Relaxed structures: HfZrO4

Films of HfZrO4 with (110) faces were cut to different thicknesses. Each has the bulk's composition, and bare surfaces. Indices refer to the conventional cell of the ordered crystal (I41/a). On the tetragonal axes of the simpler crystal in which Zr and Hf aren't told apart, (110) is of the type {100}. The in-plane lattice was held at the bulk's, and all atoms relaxed.

HfZrO4 (I41/a), relaxed in PBE (Quantum ESPRESSO):
{"group": "I4_1/a", "origin": 2, "cell": {"a": 5.108, "c": 10.52}, "sites": [["Hf", "4b", 0, 0.25, 0.625], ["O", "16f", 0.2463, 0.4972, 0.7777], ["Zr", "4a", 0, 0.25, 0.125]]}
